Relaxed structures: Y3ScIr4

One point defect at a time was put into Y3ScIr4: Sc vacancy; Ir-on-Sc antisite; O interstitial. The perfect cell has 32 atoms. Its lattice was held, and the atoms relaxed.

Y3ScIr4 (P4/mmm), relaxed in PBEsol:
{"group": "P4/mmm", "cell": {"a": 3.275, "c": 13.836}, "sites": [["Ir", "2h", 0.5, 0.5, 0.1289], ["Ir", "2h", 0.5, 0.5, 0.3882], ["Sc", "1b", 0, 0, 0.5], ["Y", "1a", 0, 0, 0], ["Y", "2g", 0, 0, 0.2568]]}

A neutral Sc vacancy in Y3ScIr4 (P4/mmm), 32-atom cell, relaxed in r2SCAN:
{"group": "I4/mmm", "cell": {"a": 6.608, "c": 27.903}, "sites": [["Ir", "16m", 0.2481, 0.2481, 0.1849], ["Ir", "16m", 0.2498, 0.2498, 0.0545], ["Sc", "2b", 0, 0, 0.5], ["Sc", "4c", 0, 0.5, 0], ["Y", "4d", 0, 0.5, 0.25], ["Y", "4e", 0, 0, 0.1168], ["Y", "4e", 0, 0, 0.2502], ["Y", "4e", 0, 0, 0.3809], ["Y", "8g", 0, 0.5, 0.1204]]}

A neutral Sc vacancy in Y3ScIr4 (P4/mmm), 32-atom cell, relaxed in PBEsol:
{"group": "I4/mmm", "cell": {"a": 6.551, "c": 27.672}, "sites": [["Ir", "16m", 0.2483, 0.2483, 0.185], ["Ir", "16m", 0.2486, 0.2486, 0.0545], ["Sc", "2b", 0, 0, 0.5], ["Sc", "4c", 0, 0.5, 0], ["Y", "4d", 0, 0.5, 0.25], ["Y", "4e", 0, 0, 0.1173], ["Y", "4e", 0, 0, 0.2502], ["Y", "4e", 0, 0, 0.381], ["Y", "8g", 0, 0.5, 0.1203]]}

A neutral Ir-on-Sc antisite in Y3ScIr4 (P4/mmm), 32-atom cell, relaxed in r2SCAN:
{"group": "I4/mmm", "cell": {"a": 6.608, "c": 27.903}, "sites": [["Ir", "2a", 0, 0, 0], ["Ir", "16m", 0.2476, 0.2476, 0.185], ["Ir", "16m", 0.2482, 0.2482, 0.4464], ["Sc", "2b", 0, 0, 0.5], ["Sc", "4c", 0, 0.5, 0], ["Y", "4d", 0, 0.5, 0.25], ["Y", "4e", 0, 0, 0.117], ["Y", "4e", 0, 0, 0.2492], ["Y", "4e", 0, 0, 0.3768], ["Y", "8g", 0, 0.5, 0.1208]]}

A neutral Ir-on-Sc antisite in Y3ScIr4 (P4/mmm), 32-atom cell, relaxed in PBEsol:
{"group": "I4/mmm", "cell": {"a": 6.551, "c": 27.672}, "sites": [["Ir", "2a", 0, 0, 0], ["Ir", "16m", 0.2474, 0.2474, 0.1851], ["Ir", "16m", 0.2477, 0.2477, 0.4462], ["Sc", "2b", 0, 0, 0.5], ["Sc", "4c", 0, 0.5, 0], ["Y", "4d", 0, 0.5, 0.25], ["Y", "4e", 0, 0, 0.117], ["Y", "4e", 0, 0, 0.2494], ["Y", "4e", 0, 0, 0.3767], ["Y", "8g", 0, 0.5, 0.1207]]}

A neutral O interstitial in Y3ScIr4 (P4/mmm), 32-atom cell, relaxed in r2SCAN:
{"group": "I4mm", "cell": {"a": 6.608, "c": 27.903}, "sites": [["Ir", "2a", 0, 0, 0.0572], ["Ir", "2a", 0, 0, 0.1865], ["Ir", "2a", 0, 0, 0.3015], ["Ir", "2a", 0, 0, 0.4547], ["Ir", "2a", 0, 0, 0.5578], ["Ir", "2a", 0, 0, 0.6829], ["Ir", "2a", 0, 0, 0.8152], ["Ir", "2a", 0, 0, 0.9444], ["Ir", "4b", 0, 0.5, 0.0569], ["Ir", "4b", 0, 0.5, 0.1847], ["Ir", "4b", 0, 0.5, 0.3138], ["Ir", "4b", 0, 0.5, 0.4451], ["O", "2a", 0, 0, 0.3783], ["Sc", "8c", 0.2482, 0.2482, 0.001], ["Y", "8c", 0.2464, 0.2464, 0.7488], ["Y", "8c", 0.2485, 0.2485, 0.3784], ["Y", "8c", 0.2492, 0.2492, 0.1217]]}

A neutral O interstitial in Y3ScIr4 (P4/mmm), 32-atom cell, relaxed in PBEsol:
{"group": "I4mm", "cell": {"a": 6.551, "c": 27.672}, "sites": [["Ir", "2a", 0, 0, 0.0573], ["Ir", "2a", 0, 0, 0.1866], ["Ir", "2a", 0, 0, 0.3012], ["Ir", "2a", 0, 0, 0.4547], ["Ir", "2a", 0, 0, 0.558], ["Ir", "2a", 0, 0, 0.6828], ["Ir", "2a", 0, 0, 0.8153], ["Ir", "2a", 0, 0, 0.9443], ["Ir", "4b", 0, 0.5, 0.057], ["Ir", "4b", 0, 0.5, 0.1847], ["Ir", "4b", 0, 0.5, 0.3139], ["Ir", "4b", 0, 0.5, 0.445], ["O", "2a", 0, 0, 0.3783], ["Sc", "8c", 0.2481, 0.2481, 0.001], ["Y", "8c", 0.2461, 0.2461, 0.7488], ["Y", "8c", 0.2484, 0.2484, 0.3783], ["Y", "8c", 0.2491, 0.2491, 0.1217]]}
